Relaxed structures from a DFT study of Ta on Al's site in AlP (F-43m)

They can include metastable forms and reference structures, such as a clean host or a free molecule. Learned potentials proposed many of the starting structures, and made any amorphous part.

A periodic cell (Al26P27Ta, charge +2), relaxed in HSE06:
54
Lattice="-8.2175 0 8.2175 0 8.2175 8.2175 -8.2175 8.2175 0" pbc="T T T"
Al -5.428 5.433 0.05
Al -2.77 2.774 0.059
Al -5.476 2.751 2.744
Al -2.745 5.479 2.746
Al -2.786 0.065 2.786
Al -0.055 2.778 2.773
Al -8.171 5.433 2.79
Al -5.44 8.174 2.777
P -4.108 4.115 4.109
P -6.851 6.857 4.119
P -9.583 9.591 4.125
Al -5.431 0.065 5.432
Al -8.162 2.773 5.45
Al -0.049 5.434 5.429
Al -2.773 8.171 5.446
Al -2.741 2.749 5.475
Al -10.944 5.488 5.492
Al -5.473 5.478 5.471
Al -8.216 8.219 5.495
Al -5.487 10.947 5.489
P -6.85 4.132 6.848
P -4.123 6.856 6.849
P -6.849 9.591 6.85
P -9.585 6.855 6.85
P -12.307 9.592 6.851
P -9.582 12.321 6.852
Al -5.443 2.778 8.158
Al -2.789 5.434 8.165
Al -8.217 5.497 8.218
Al -10.939 8.219 8.218
Al -5.495 8.219 8.217
Al -8.217 10.942 8.218
Ta -8.207 16.374 8.225
P -9.585 4.132 9.587
P -12.314 6.857 9.585
P -6.85 6.855 9.585
P -15.069 9.611 9.578
P -9.585 9.591 9.585
P -4.128 9.593 9.585
P -12.332 12.321 9.599
P -6.853 12.322 9.583
P -9.638 15.043 9.628
Al -5.49 5.489 10.943
Al -8.218 8.219 10.94
Al -10.946 10.946 10.947
P -9.585 6.856 12.313
P -12.324 9.606 12.329
P -6.852 9.592 12.309
P -15.052 12.322 12.32
P -9.601 12.318 12.336
P -12.326 15.054 12.327
P -15.02 15.042 15.017
P -9.572 9.594 15.086
P -12.318 12.319 15.053

A periodic cell (Al26P27Ta, charge +1, net moment 1 μB), relaxed in HSE06:
54
Lattice="-8.2175 0 8.2175 0 8.2175 8.2175 -8.2175 8.2175 0" pbc="T T T"
Al -2.753 2.758 0.038
Al -5.431 5.44 0.031
Al -5.48 2.741 2.747
Al -5.467 8.211 2.746
Al -2.763 0.034 2.763
Al -0.028 2.764 2.761
Al -8.197 5.452 2.766
Al -2.736 5.484 2.75
P -4.109 4.116 4.109
P -6.85 6.862 4.1
P -9.581 9.586 4.113
Al -5.454 0.033 5.457
Al -2.737 2.741 5.471
Al -8.191 2.761 5.46
Al -10.949 5.482 5.486
Al -5.481 5.485 5.468
Al -0.021 5.453 5.454
Al -8.216 8.216 5.485
Al -2.747 8.21 5.473
Al -5.482 10.949 5.489
P -6.85 4.128 6.843
P -9.587 6.854 6.848
P -4.118 6.859 6.84
P -12.314 9.59 6.846
P -6.851 9.588 6.85
P -9.587 12.324 6.848
Al -5.46 2.762 8.18
Al -2.781 5.446 8.185
Al -8.216 5.49 8.218
Al -10.949 8.217 8.219
Al -5.486 8.217 8.218
Al -8.216 10.951 8.218
Ta -8.212 16.374 8.222
P -9.585 4.129 9.592
P -12.319 6.856 9.594
P -6.849 6.854 9.588
P -15.074 9.637 9.571
P -9.584 9.589 9.584
P -4.122 9.59 9.59
P -12.335 12.32 9.588
P -6.848 12.325 9.589
P -9.642 15.024 9.61
Al -5.484 5.482 10.95
Al -10.953 10.948 10.947
Al -8.218 8.217 10.951
P -9.584 6.861 12.333
P -12.326 9.597 12.327
P -6.853 9.587 12.323
P -15.057 12.324 12.327
P -9.597 12.321 12.327
P -12.326 15.063 12.327
P -15.009 15.02 15.045
P -9.577 9.628 15.086
P -12.312 12.315 15.063

A periodic cell (Al26P27Ta, net moment 2 μB), relaxed in HSE06:
54
Lattice="-8.2175 0 8.2175 0 8.2175 8.2175 -8.2175 8.2175 0" pbc="T T T"
Al -2.751 2.752 0.008
Al -5.462 5.459 0.006
Al -5.477 2.736 2.741
Al -2.749 0.004 2.75
Al -0.005 2.752 2.752
Al -8.214 5.458 2.754
P -4.108 4.113 4.109
P -6.848 6.852 4.107
P -9.587 9.591 4.109
Al -5.467 0.004 5.47
Al -8.211 2.752 5.467
Al -10.954 5.481 5.481
Al -5.478 5.481 5.478
Al -8.217 8.217 5.477
Al -2.754 8.219 5.464
Al -10.956 10.954 5.478
Al -5.481 10.956 5.482
Al -8.221 13.677 5.466
P -6.847 4.117 6.846
P -9.586 6.853 6.849
P -4.108 6.852 6.847
P -12.325 9.591 6.848
P -6.848 9.588 6.849
P -9.587 12.325 6.847
Al -5.465 2.751 8.21
Al -8.217 5.48 8.218
Al -2.752 5.46 8.212
Al -10.957 8.217 8.218
Al -5.476 8.217 8.219
Al -8.217 10.955 8.218
Ta -8.216 16.424 8.219
P -9.588 4.117 9.589
P -12.326 6.852 9.588
P -6.849 6.854 9.587
P -15.028 9.63 9.623
P -9.586 9.588 9.587
P -4.109 9.591 9.588
P -12.328 12.327 9.59
P -6.847 12.325 9.589
P -9.623 15.024 9.623
Al -10.956 5.481 10.958
Al -5.48 5.481 10.955
Al -13.68 8.219 10.972
Al -8.216 8.218 10.96
Al -10.953 10.955 10.954
P -9.587 6.852 12.328
P -12.326 9.6 12.327
P -6.848 9.591 12.327
P -15.061 12.327 12.324
P -9.591 12.327 12.329
P -12.326 15.069 12.327
P -9.624 9.631 15.029
P -15.028 15.024 15.031
P -12.323 12.326 15.062

A periodic cell (Al26P27Ta, charge -1, net moment 3 μB), relaxed in HSE06:
54
Lattice="-8.2175 0 8.2175 0 8.2175 8.2175 -8.2175 8.2175 0" pbc="T T T"
Al -8.22 5.485 2.739
Al -5.478 8.2 2.745
P -4.108 4.104 4.109
P -6.854 6.85 4.118
P -9.586 9.59 4.107
Al -5.48 5.48 5.483
Al -8.217 8.22 5.484
Al -2.743 8.198 5.469
Al -10.949 10.952 5.487
P -6.843 4.107 6.845
P -12.333 9.591 6.848
P -6.84 9.6 6.845
P -9.584 12.335 6.85
P -9.588 6.846 6.851
P -4.111 6.847 6.854
Ta -8.226 0.04 8.211
Al -8.216 5.468 8.219
Al -10.957 8.22 8.219
Al -5.476 8.22 8.219
Al -13.697 10.955 8.232
Al -8.215 10.962 8.219
Al -10.946 13.704 8.227
P -9.591 4.107 9.592
P -12.323 6.849 9.581
P -6.844 6.845 9.587
P -9.592 9.6 9.592
P -4.101 9.59 9.59
P -12.329 12.33 9.577
P -6.849 12.336 9.587
P -9.596 15.033 9.612
P -15.009 9.609 9.651
Al -5.485 10.952 10.95
Al -10.954 5.481 10.953
Al -8.215 8.22 10.953
Al -16.424 10.956 10.959
Al -10.965 10.964 10.97
Al -13.69 13.688 10.959
Al -10.946 16.419 10.953
P -9.579 6.848 12.318
P -12.326 9.579 12.327
P -6.846 9.589 12.329
P -15.071 12.33 12.319
P -9.581 12.332 12.335
P -12.326 15.08 12.327
Al -13.683 10.965 13.687
Al -8.223 10.959 13.69
Al -16.427 13.699 13.697
Al -10.959 13.689 13.696
Al -13.704 16.419 13.704
P -9.653 9.624 14.991
P -15.053 15.034 15.046
P -12.322 12.333 15.076
Al -10.958 10.959 16.425
Al -13.707 13.707 16.43

A periodic cell (Al26P27Ta, charge -2, net moment 2 μB), relaxed in HSE06:
54
Lattice="-8.2175 0 8.2175 0 8.2175 8.2175 -8.2175 8.2175 0" pbc="T T T"
Al -5.487 8.201 2.738
P -4.109 4.097 4.109
P -6.856 6.844 4.106
P -9.587 9.585 4.101
Al -8.215 2.752 5.468
Al -10.957 5.476 5.481
Al -5.478 5.485 5.481
Al -8.214 8.214 5.478
Al -2.734 8.192 5.474
Al -10.949 10.933 5.487
Al -8.205 13.687 5.497
P -6.837 4.119 6.84
P -12.342 9.582 6.848
P -6.834 9.595 6.838
P -4.101 6.841 6.859
P -9.586 6.853 6.853
P -9.583 12.316 6.851
Ta -8.237 0.116 8.199
Al -10.958 2.749 8.217
Al -8.215 5.468 8.219
Al -10.96 8.216 8.223
Al -5.473 8.215 8.217
Al -8.214 10.946 8.22
Al -13.7 10.959 8.228
Al -10.925 13.691 8.232
Al -5.508 13.694 8.209
P -9.594 4.12 9.597
P -12.334 6.844 9.579
P -6.844 6.852 9.587
P -9.597 9.595 9.6
P -4.091 9.581 9.591
P -12.332 12.337 9.58
P -6.848 12.319 9.588
P -9.552 15.029 9.569
P -15.004 9.636 9.66
Al -8.224 13.691 10.939
Al -10.913 16.392 10.927
Al -10.956 5.484 10.956
Al -8.216 8.215 10.96
Al -5.484 10.932 10.95
Al -16.43 10.962 10.961
Al -10.962 10.969 10.972
Al -13.689 13.695 10.959
P -9.575 6.84 12.328
P -12.326 9.577 12.327
P -6.844 9.584 12.337
P -15.067 12.342 12.313
P -9.584 12.345 12.338
P -12.324 15.095 12.329
Al -13.685 10.97 13.685
Al -13.735 16.391 13.731
P -9.674 9.664 14.968
P -12.32 12.341 15.074
P -15.097 15.028 15.089

A periodic cell (Al26P27Ta, charge -4, net moment 2 μB), relaxed in HSE06:
54
Lattice="-8.2175 0 8.2175 0 8.2175 8.2175 -8.2175 8.2175 0" pbc="T T T"
Al -8.206 10.938 2.732
Al -5.469 8.201 2.751
P -4.11 4.107 4.11
P -6.848 6.844 4.118
P -9.583 9.586 4.11
Al -5.479 5.48 5.495
Al -8.209 8.214 5.484
Al -2.746 8.186 5.466
Al -10.954 10.94 5.487
Al -8.209 13.701 5.491
P -6.841 4.1 6.846
P -12.334 9.586 6.847
P -6.832 9.603 6.842
P -9.585 12.329 6.848
P -9.587 6.85 6.85
P -4.102 6.84 6.86
Ta -8.237 0.125 8.199
Al -8.216 5.463 8.219
Al -10.965 8.216 8.226
Al -5.469 8.214 8.218
Al -13.702 10.935 8.24
Al -2.737 10.939 8.206
Al -8.214 10.954 8.223
Al -10.925 13.707 8.241
Al -5.508 13.711 8.202
P -9.592 4.102 9.587
P -12.334 6.843 9.58
P -6.845 6.846 9.588
P -9.6 9.604 9.596
P -4.096 9.582 9.591
P -12.334 12.342 9.576
P -6.846 12.333 9.592
P -9.559 15.046 9.591
P -14.99 9.611 9.679
Al -10.956 5.475 10.941
Al -5.476 10.938 10.948
Al -8.223 13.708 10.945
Al -10.92 16.406 10.935
Al -8.222 8.215 10.952
Al -10.972 10.973 10.976
Al -13.686 13.688 10.967
P -9.584 6.838 12.311
P -12.324 9.588 12.33
P -6.848 9.584 12.325
P -15.075 12.336 12.32
P -9.573 12.341 12.332
P -12.326 15.095 12.327
Al -8.223 10.938 13.696
Al -13.671 10.976 13.688
Al -10.96 13.69 13.689
Al -13.727 16.408 13.723
P -9.689 9.64 14.95
P -12.315 12.35 15.079
P -15.089 15.045 15.062

A periodic cell (Al26P27Ta, charge -3, net moment 3 μB), relaxed in HSE06:
54
Lattice="-8.2175 0 8.2175 0 8.2175 8.2175 -8.2175 8.2175 0" pbc="T T T"
Al -5.475 8.215 2.739
Al -8.213 10.944 2.73
P -4.11 4.107 4.11
P -6.847 6.844 4.101
P -9.586 9.585 4.109
Al -10.952 5.486 5.474
Al -5.486 5.481 5.491
Al -8.207 8.209 5.476
Al -2.737 8.21 5.474
Al -10.948 10.946 5.488
Al -8.199 13.69 5.494
P -6.842 4.106 6.843
P -12.331 9.581 6.843
P -6.839 9.6 6.841
P -9.585 12.329 6.848
P -4.095 6.839 6.852
P -9.584 6.859 6.852
Ta -8.235 0.109 8.222
Al -8.216 5.472 8.216
Al -10.963 8.212 8.23
Al -5.47 8.211 8.209
Al -13.698 10.94 8.228
Al -2.733 10.941 8.215
Al -8.216 10.961 8.221
Al -10.933 13.69 8.241
Al -5.503 13.696 8.198
P -9.59 4.113 9.587
P -12.339 6.839 9.584
P -6.849 6.856 9.582
P -9.595 9.601 9.596
P -4.103 9.58 9.594
P -12.344 12.34 9.584
P -6.847 12.331 9.588
P -9.568 15.028 9.588
P -14.994 9.632 9.667
Al -10.948 5.476 10.943
Al -5.483 10.945 10.946
Al -8.228 13.692 10.943
Al -10.914 16.402 10.927
Al -5.478 5.486 10.961
Al -8.227 8.208 10.958
Al -10.965 10.967 10.968
P -9.584 6.838 12.331
P -12.328 9.587 12.332
P -6.846 9.582 12.324
P -15.07 12.336 12.312
P -9.58 12.337 12.339
P -12.327 15.097 12.326
Al -8.222 10.94 13.695
Al -13.682 10.973 13.695
Al -13.736 16.399 13.728
P -9.669 9.644 14.976
P -12.304 12.346 15.073
P -15.088 15.039 15.076

A periodic cell (Al26P27Ta, charge +2), relaxed in DD-RSH-CAM:
54
Lattice="-8.2175 0 8.2175 0 8.2175 8.2175 -8.2175 8.2175 0" pbc="T T T"
Al -2.77 2.774 0.06
Al -5.427 5.433 0.051
Al -5.476 2.752 2.744
Al -2.745 5.479 2.746
Al -2.787 0.066 2.786
Al -0.056 2.778 2.773
Al -8.171 5.432 2.79
Al -5.44 8.174 2.777
P -4.108 4.116 4.109
P -6.851 6.857 4.12
P -9.582 9.592 4.126
Al -5.431 0.066 5.431
Al -8.161 2.773 5.45
Al -0.05 5.433 5.428
Al -2.772 8.171 5.446
Al -2.74 2.749 5.475
Al -10.943 5.488 5.492
Al -5.473 5.478 5.47
Al -8.216 8.219 5.495
Al -5.488 10.946 5.489
P -6.85 4.133 6.848
P -4.124 6.856 6.848
P -6.85 9.591 6.85
P -9.585 6.856 6.85
P -12.307 9.592 6.851
P -9.582 12.321 6.852
Al -5.443 2.778 8.157
Al -2.79 5.433 8.164
Al -8.217 5.497 8.218
Al -10.94 8.219 8.219
Al -5.495 8.219 8.217
Al -8.217 10.942 8.218
Ta -8.206 16.371 8.226
P -9.586 4.133 9.587
P -12.314 6.857 9.585
P -6.851 6.856 9.585
P -15.069 9.613 9.579
P -9.585 9.591 9.585
P -4.129 9.593 9.584
P -12.332 12.321 9.6
P -6.853 12.322 9.583
P -9.641 15.041 9.63
Al -5.491 5.489 10.943
Al -8.218 8.219 10.941
Al -10.946 10.946 10.947
P -9.585 6.856 12.313
P -12.324 9.607 12.329
P -6.852 9.593 12.308
P -15.051 12.322 12.32
P -9.601 12.318 12.336
P -12.326 15.053 12.327
P -15.017 15.04 15.014
P -9.573 9.596 15.086
P -12.317 12.319 15.053

A periodic cell (Al26P27Ta, charge +1, net moment 1 μB), relaxed in DD-RSH-CAM:
54
Lattice="-8.2175 0 8.2175 0 8.2175 8.2175 -8.2175 8.2175 0" pbc="T T T"
Al -2.753 2.759 0.039
Al -5.43 5.437 0.032
Al -5.48 2.741 2.748
Al -5.466 8.212 2.747
Al -2.764 0.035 2.764
Al -0.028 2.763 2.76
Al -8.198 5.453 2.765
Al -2.736 5.484 2.75
P -4.109 4.116 4.109
P -6.85 6.862 4.1
P -9.581 9.587 4.113
Al -5.453 0.034 5.456
Al -2.736 2.741 5.471
Al -8.192 2.759 5.461
Al -10.948 5.482 5.486
Al -5.481 5.485 5.468
Al -0.021 5.454 5.456
Al -8.215 8.216 5.485
Al -2.748 8.21 5.472
Al -5.482 10.949 5.489
P -6.851 4.128 6.842
P -9.587 6.855 6.849
P -4.118 6.859 6.839
P -12.313 9.591 6.845
P -9.586 12.323 6.847
P -6.851 9.588 6.85
Al -5.46 2.763 8.18
Al -2.783 5.444 8.184
Al -8.216 5.49 8.218
Al -10.95 8.217 8.219
Al -5.486 8.217 8.218
Al -8.216 10.951 8.218
Ta -8.211 16.37 8.222
P -9.584 4.13 9.592
P -12.319 6.856 9.595
P -6.849 6.854 9.588
P -15.07 9.637 9.571
P -9.584 9.589 9.584
P -4.122 9.591 9.59
P -12.336 12.32 9.588
P -6.848 12.324 9.589
P -9.649 15.023 9.609
Al -5.485 5.482 10.95
Al -10.953 10.948 10.946
Al -8.218 8.217 10.951
P -9.584 6.861 12.333
P -12.326 9.598 12.327
P -6.853 9.588 12.323
P -15.057 12.324 12.327
P -9.597 12.321 12.326
P -12.326 15.062 12.327
P -15.003 15.018 15.046
P -9.58 9.628 15.088
P -12.311 12.315 15.062

A periodic cell (Al26P27Ta, net moment 2 μB), relaxed in DD-RSH-CAM:
54
Lattice="-8.2175 0 8.2175 0 8.2175 8.2175 -8.2175 8.2175 0" pbc="T T T"
Al -2.745 2.746 0.011
Al -5.459 5.458 0.002
Al -2.741 0.002 2.742
Al -0.008 2.746 2.745
P -4.107 4.109 4.109
P -6.849 6.853 4.106
P -9.589 9.59 4.11
Al -5.475 0.002 5.477
Al -8.208 2.746 5.473
Al -10.959 5.481 5.476
Al -5.477 5.482 5.477
Al -8.218 8.217 5.478
Al -10.951 10.957 5.483
Al -5.479 10.959 5.479
Al -8.217 13.679 5.464
P -6.847 4.121 6.846
P -9.589 6.85 6.845
P -4.108 6.852 6.848
P -12.324 9.589 6.845
P -6.846 9.59 6.846
P -9.583 12.332 6.851
Al -5.471 2.746 8.207
Al -8.217 5.483 8.219
Al -2.754 5.461 8.215
Al -10.956 8.217 8.217
Al -5.477 8.217 8.219
Al -8.217 10.952 8.218
Ta -8.217 16.43 8.218
P -9.588 4.12 9.589
P -12.327 6.853 9.587
P -6.844 6.851 9.59
P -15.029 9.626 9.622
P -9.588 9.589 9.59
P -4.111 9.59 9.591
P -12.335 12.323 9.585
P -6.851 12.332 9.585
P -9.615 15.024 9.616
Al -10.957 5.483 10.959
Al -13.68 8.222 10.973
Al -8.215 8.216 10.959
Al -10.956 10.96 10.956
Al -5.481 10.958 10.954
Al -13.693 13.698 10.96
Al -8.218 13.676 10.975
P -9.587 6.853 12.329
P -12.325 9.601 12.327
P -6.845 9.59 12.325
P -15.067 12.323 12.318
P -9.587 12.321 12.336
P -12.326 15.083 12.326
Al -10.97 8.22 13.683
P -9.624 9.629 15.03
P -15.035 15.024 15.04
P -12.316 12.321 15.066

A periodic cell (Al26P27Ta, charge -1, net moment 3 μB), relaxed in DD-RSH-CAM:
54
Lattice="-8.2175 0 8.2175 0 8.2175 8.2175 -8.2175 8.2175 0" pbc="T T T"
Al -8.219 5.483 2.741
Al -5.477 8.2 2.746
P -4.108 4.105 4.109
P -6.854 6.85 4.118
P -9.585 9.591 4.107
Al -5.48 5.48 5.483
Al -8.217 8.22 5.485
Al -2.743 8.199 5.468
Al -10.949 10.951 5.487
P -6.843 4.107 6.844
P -12.332 9.591 6.849
P -6.84 9.6 6.844
P -9.588 6.847 6.851
P -4.111 6.847 6.854
P -9.584 12.334 6.85
Ta -8.225 0.035 8.212
Al -8.216 5.467 8.219
Al -10.956 8.22 8.219
Al -5.477 8.22 8.219
Al -13.698 10.956 8.232
Al -8.215 10.961 8.219
Al -10.947 13.702 8.226
P -9.592 4.107 9.592
P -12.323 6.849 9.582
P -6.845 6.846 9.586
P -9.592 9.6 9.592
P -4.101 9.591 9.589
P -12.329 12.33 9.577
P -6.849 12.336 9.587
P -9.6 15.029 9.615
P -15.008 9.611 9.652
Al -10.954 5.481 10.953
Al -8.215 8.22 10.952
Al -16.423 10.957 10.959
Al -10.964 10.964 10.97
Al -5.485 10.952 10.95
Al -13.691 13.688 10.958
Al -10.947 16.421 10.954
P -9.58 6.848 12.318
P -12.326 9.58 12.327
P -6.847 9.59 12.329
P -15.071 12.33 12.319
P -9.582 12.332 12.335
P -12.326 15.079 12.327
Al -13.683 10.965 13.687
Al -8.224 10.96 13.691
Al -16.428 13.698 13.696
Al -10.958 13.689 13.697
Al -13.703 16.421 13.703
P -9.654 9.625 14.991
P -15.05 15.03 15.042
P -12.322 12.333 15.076
Al -10.958 10.959 16.424
Al -13.705 13.705 16.431

A periodic cell (Al26P27Ta, charge -2, net moment 2 μB), relaxed in DD-RSH-CAM:
54
Lattice="-8.2175 0 8.2175 0 8.2175 8.2175 -8.2175 8.2175 0" pbc="T T T"
Al -5.486 8.201 2.739
P -4.109 4.097 4.109
P -6.855 6.845 4.106
P -9.585 9.586 4.102
Al -8.217 2.753 5.469
Al -10.955 5.476 5.482
Al -5.479 5.484 5.481
Al -8.213 8.214 5.479
Al -2.736 8.194 5.473
Al -10.949 10.934 5.487
Al -8.207 13.685 5.495
P -6.838 4.12 6.84
P -12.341 9.584 6.85
P -6.834 9.595 6.838
P -4.101 6.842 6.858
P -9.586 6.854 6.853
P -9.583 12.316 6.852
Ta -8.235 0.107 8.2
Al -10.958 2.75 8.215
Al -8.215 5.468 8.219
Al -10.959 8.215 8.223
Al -5.474 8.214 8.217
Al -8.214 10.944 8.22
Al -13.7 10.961 8.229
Al -10.928 13.689 8.229
Al -5.505 13.692 8.211
P -9.594 4.12 9.597
P -12.334 6.845 9.58
P -6.845 6.852 9.587
P -9.597 9.596 9.6
P -4.092 9.582 9.589
P -12.331 12.337 9.581
P -6.849 12.319 9.587
P -9.559 15.025 9.575
P -15.003 9.638 9.661
Al -8.223 13.689 10.942
Al -10.916 16.395 10.93
Al -10.956 5.484 10.956
Al -8.217 8.215 10.959
Al -5.484 10.932 10.95
Al -16.429 10.963 10.962
Al -10.961 10.968 10.972
Al -13.69 13.695 10.958
P -9.576 6.841 12.328
P -12.326 9.579 12.327
P -6.846 9.585 12.337
P -15.066 12.343 12.313
P -9.585 12.346 12.338
P -12.324 15.093 12.329
Al -13.686 10.97 13.686
Al -13.732 16.395 13.728
P -9.674 9.664 14.968
P -12.321 12.342 15.073
P -15.09 15.024 15.082

A periodic cell (Al26P27Ta, charge -4, net moment 2 μB), relaxed in DD-RSH-CAM:
54
Lattice="-8.2175 0 8.2175 0 8.2175 8.2175 -8.2175 8.2175 0" pbc="T T T"
Al -5.469 8.202 2.752
P -4.11 4.108 4.11
P -6.848 6.845 4.118
P -9.583 9.587 4.11
Al -5.478 5.479 5.495
Al -8.209 8.214 5.485
Al -2.748 8.187 5.465
Al -10.954 10.941 5.487
Al -8.212 13.698 5.487
P -6.841 4.101 6.847
P -12.334 9.586 6.848
P -6.833 9.602 6.843
P -9.585 12.329 6.848
P -4.102 6.841 6.859
P -9.587 6.851 6.85
Ta -8.235 0.116 8.199
Al -8.216 5.464 8.22
Al -10.964 8.215 8.226
Al -5.469 8.214 8.218
Al -13.7 10.938 8.241
Al -2.739 10.943 8.205
Al -8.214 10.954 8.223
Al -10.927 13.705 8.239
Al -5.506 13.708 8.204
P -9.592 4.103 9.587
P -12.334 6.844 9.581
P -6.845 6.847 9.588
P -9.6 9.604 9.595
P -4.096 9.584 9.59
P -12.334 12.344 9.577
P -6.846 12.333 9.592
P -9.562 15.042 9.596
P -14.99 9.613 9.68
Al -10.957 5.475 10.94
Al -5.476 10.939 10.948
Al -8.221 13.705 10.949
Al -10.923 16.407 10.938
Al -8.222 8.214 10.951
Al -16.423 10.941 10.951
Al -10.972 10.972 10.975
Al -13.687 13.689 10.966
P -9.585 6.839 12.311
P -12.325 9.589 12.329
P -6.849 9.586 12.325
P -15.074 12.335 12.321
P -9.575 12.34 12.331
P -12.326 15.094 12.328
Al -8.224 10.941 13.696
Al -13.671 10.974 13.689
Al -10.959 13.69 13.689
Al -13.725 16.41 13.72
P -9.688 9.64 14.95
P -12.315 12.351 15.077
P -15.086 15.039 15.057

A periodic cell (Al26P27Ta, charge -3, net moment 3 μB), relaxed in DD-RSH-CAM:
54
Lattice="-8.2175 0 8.2175 0 8.2175 8.2175 -8.2175 8.2175 0" pbc="T T T"
Al -5.474 8.216 2.74
P -4.11 4.107 4.109
P -6.847 6.844 4.102
P -9.585 9.586 4.109
Al -10.95 5.486 5.475
Al -5.484 5.48 5.491
Al -8.207 8.209 5.477
Al -2.74 8.211 5.473
Al -10.949 10.946 5.488
Al -8.202 13.687 5.49
P -6.842 4.108 6.844
P -12.33 9.582 6.844
P -6.839 9.6 6.842
P -9.585 12.328 6.848
P -4.094 6.84 6.852
P -9.584 6.859 6.852
Ta -8.231 0.099 8.219
Al -8.217 5.473 8.217
Al -10.963 8.211 8.231
Al -5.469 8.21 8.21
Al -13.696 10.943 8.229
Al -2.735 10.945 8.214
Al -8.216 10.96 8.221
Al -10.936 13.688 8.239
Al -5.499 13.692 8.201
P -9.59 4.114 9.586
P -12.339 6.841 9.586
P -6.85 6.857 9.582
P -9.595 9.6 9.595
P -4.103 9.581 9.593
P -12.344 12.341 9.585
P -6.848 12.331 9.588
P -9.571 15.024 9.592
P -14.994 9.635 9.667
Al -10.949 5.476 10.943
Al -16.43 10.947 10.949
Al -5.483 10.945 10.946
Al -8.227 13.689 10.947
Al -10.917 16.403 10.93
Al -5.479 5.487 10.961
Al -8.227 8.208 10.957
Al -10.965 10.966 10.966
P -9.586 6.839 12.33
P -12.328 9.588 12.331
P -6.848 9.584 12.323
P -15.068 12.335 12.314
P -9.582 12.336 12.338
P -12.327 15.095 12.327
Al -8.223 10.944 13.696
Al -13.682 10.971 13.696
Al -13.733 16.402 13.725
P -9.669 9.645 14.976
P -12.304 12.347 15.07
P -15.083 15.031 15.07
